Relaxed structures: BaO

In BaO, every O atom was replaced by S, Se or Te. Each began in the structure of BaO, and the atoms and the lattice relaxed within its symmetry.

BaO (P63/mmc), relaxed in vdW-DF-C09 (SIESTA):
{"group": "P6_3/mmc", "cell": {"a": 3.763, "c": 6.57}, "sites": [["Ba", "2c", "1/3", "2/3", 0.25], ["O", "2a", 0, 0, 0]]}

BaS (P63/mmc), relaxed in LDA (GPAW):
{"group": "P6_3/mmc", "cell": {"a": 4.311, "c": 7.596}, "sites": [["Ba", "2c", "1/3", "2/3", 0.25], ["S", "2a", 0, 0, 0]]}

BaSe (P63/mmc), relaxed in vdW-DF-C09 (SIESTA):
{"group": "P6_3/mmc", "cell": {"a": 4.503, "c": 7.962}, "sites": [["Ba", "2c", "1/3", "2/3", 0.25], ["Se", "2a", 0, 0, 0]]}

BaTe (P63/mmc), relaxed in LDA (GPAW):
{"group": "P6_3/mmc", "cell": {"a": 4.712, "c": 8.404}, "sites": [["Ba", "2c", "1/3", "2/3", 0.25], ["Te", "2a", 0, 0, 0]]}
